Crystal record: CuAgSb2O4 (P1)

CuAgSb2O4 was built from CuAsO2 (C2) by replacing 50% of the Cu by Ag in an ordered pattern, then replacing As by Sb.

r2SCAN: meta-GGA DFT (VASP), gave the structure
G0W0@PBEsol: many-body GW (VASP), at the r2SCAN geometry
PBEsol: plane-wave DFT (VASP), relaxed for itself

Computing times, on virtual CPUs of a shared Intel Xeon server
Method | k-points | One run
r2SCAN (VASP) | 10×10×7 | not given
r2SCAN (GPAW) | 10×10×7 | 39 min on 8 CPUs
PBEsol (VASP) | 10×10×7 | not given
HSE06 (VASP) | 4×4×3 | not given
B1WC (VASP) | 4×4×3 | not given
G0W0@PBEsol (VASP) | 4×4×2 | not given
evGW0@PBEsol (VASP) | 4×4×2 | not given
One run is the wall time to compute the 8-atom cell from scratch, at fixed geometry with those k-points, plus any analysis of its bands, orbitals and charges, which differs between methods. Semilocal runs correct the energies, forces and stresses of HSE06 (VASP) and B1WC (VASP) for a coarse k-mesh, and a single run's time leaves them out.

The cell's proportions changed by 26% as it relaxed. To within 0.02 Å, the relaxed crystal has the higher symmetry Cm. In a test of crystals so near a higher symmetry, about one in twenty had stopped over 1 meV per atom short of its minimum. The G0W0@PBEsol gap is rough, as its basis and k-mesh aren't fully converged. Spin-orbit coupling is left out of the properties listed below, though the crystal holds Sb.

The crystal is triclinic (P1). Its primitive cell in fractional coordinates:
a, b, c = 5.292, 5.292, 7.211 Å; α, β, γ = 109.53°, 109.55°, 44.88°
O 0.8278 0.6791 0.3556
O 0.3561 0.208 0.6823
O 0.7686 0.6205 0.8934
O 0.3559 0.2075 0.0973
Ag 0.2058 0.0566 0.3421
Cu 0.9429 0.7911 0.652
Sb 0.2119 0.0638 0.808
Sb 0.9265 0.7781 0.1693

Property | r2SCAN | G0W0@PBEsol | PBEsol
Band gap (eV) | 1.54 | 2.14 | 1.15
Formation energy (eV/atom) | −0.983 | n/a | −0.898
Volume per atom (Å³) | 16.60 | n/a | 16.35
Harmonic-mean electron mass (m_e) | 0.660 | n/a | 0.544

In r2SCAN the gap is nearly direct; the valence edge is mainly Cu d. The self-consistent evGW0@PBEsol in the program VASP gives a band gap of 2.49 eV.

At 0 K, the machine-learned potential MACE-MPA-0 finds it unstable, with imaginary vibration in a supercell of 64 atoms (down to 46i cm⁻¹).